Relaxed structures: LaOs2Al2B

In LaOs2Al2B, every La atom was replaced by Y, Pr or Nd. Each began in the structure of LaOs2Al2B, and the atoms and the lattice relaxed within its symmetry.

LaOs2Al2B (P4/mmm), relaxed in PBEsol (our DFT code):
{"group": "P4/mmm", "cell": {"a": 4.208, "c": 5.605}, "sites": [["Al", "2h", 0.5, 0.5, 0.2409], ["B", "1b", 0, 0, 0.5], ["La", "1a", 0, 0, 0], ["Os", "2e", 0, 0.5, 0.5]]}

LaOs2Al2B (P4/mmm), relaxed in BLYP (Quantum ESPRESSO):
{"group": "P4/mmm", "cell": {"a": 4.298, "c": 5.733}, "sites": [["Al", "2h", 0.5, 0.5, 0.2426], ["B", "1b", 0, 0, 0.5], ["La", "1a", 0, 0, 0], ["Os", "2e", 0, 0.5, 0.5]]}

LaOs2Al2B (P4/mmm), relaxed in TM (VASP):
{"group": "P4/mmm", "cell": {"a": 4.213, "c": 5.598}, "sites": [["Al", "2h", 0.5, 0.5, 0.2411], ["B", "1b", 0, 0, 0.5], ["La", "1a", 0, 0, 0], ["Os", "2e", 0, 0.5, 0.5]]}

LaOs2Al2B (P4/mmm), relaxed in HSE06 (our DFT code):
{"group": "P4/mmm", "cell": {"a": 4.22, "c": 5.624}, "sites": [["Al", "2h", 0.5, 0.5, 0.2449], ["B", "1b", 0, 0, 0.5], ["La", "1a", 0, 0, 0], ["Os", "2e", 0, 0.5, 0.5]]}

LaOs2Al2B (P4/mmm), relaxed in optB88-vdW (CP2K):
{"group": "P4/mmm", "cell": {"a": 4.248, "c": 5.665}, "sites": [["Al", "2h", 0.5, 0.5, 0.2407], ["B", "1b", 0, 0, 0.5], ["La", "1a", 0, 0, 0], ["Os", "2e", 0, 0.5, 0.5]]}

YOs2Al2B (P4/mmm), relaxed in BLYP (Quantum ESPRESSO):
{"group": "P4/mmm", "cell": {"a": 4.263, "c": 5.504}, "sites": [["Al", "2h", 0.5, 0.5, 0.2349], ["B", "1b", 0, 0, 0.5], ["Os", "2e", 0, 0.5, 0.5], ["Y", "1a", 0, 0, 0]]}

YOs2Al2B (P4/mmm), relaxed in r2SCAN (VASP):
{"group": "P4/mmm", "cell": {"a": 4.2, "c": 5.434}, "sites": [["Al", "2h", 0.5, 0.5, 0.2371], ["B", "1b", 0, 0, 0.5], ["Os", "2e", 0, 0.5, 0.5], ["Y", "1a", 0, 0, 0]]}

YOs2Al2B (P4/mmm), relaxed in TM (VASP):
{"group": "P4/mmm", "cell": {"a": 4.181, "c": 5.405}, "sites": [["Al", "2h", 0.5, 0.5, 0.2351], ["B", "1b", 0, 0, 0.5], ["Os", "2e", 0, 0.5, 0.5], ["Y", "1a", 0, 0, 0]]}

YOs2Al2B (P4/mmm), relaxed in HSE06 (our DFT code):
{"group": "P4/mmm", "cell": {"a": 4.188, "c": 5.415}, "sites": [["Al", "2h", 0.5, 0.5, 0.2379], ["B", "1b", 0, 0, 0.5], ["Os", "2e", 0, 0.5, 0.5], ["Y", "1a", 0, 0, 0]]}

YOs2Al2B (P4/mmm), relaxed in optB88-vdW (CP2K):
{"group": "P4/mmm", "cell": {"a": 4.212, "c": 5.44}, "sites": [["Al", "2h", 0.5, 0.5, 0.2335], ["B", "1b", 0, 0, 0.5], ["Os", "2e", 0, 0.5, 0.5], ["Y", "1a", 0, 0, 0]]}

NdOs2Al2B (P4/mmm), spin-polarized, relaxed in r2SCAN (VASP):
{"group": "P4/mmm", "cell": {"a": 4.223, "c": 5.574}, "sites": [["Al", "2h", 0.5, 0.5, 0.2417], ["B", "1b", 0, 0, 0.5], ["Nd", "1a", 0, 0, 0], ["Os", "2e", 0, 0.5, 0.5]]}

NdOs2Al2B (P4/mmm), spin-polarized, relaxed in HSE06 (our DFT code):
{"group": "P4/mmm", "cell": {"a": 4.2, "c": 5.616}, "sites": [["Al", "2h", 0.5, 0.5, 0.2433], ["B", "1b", 0, 0, 0.5], ["Nd", "1a", 0, 0, 0], ["Os", "2e", 0, 0.5, 0.5]]}
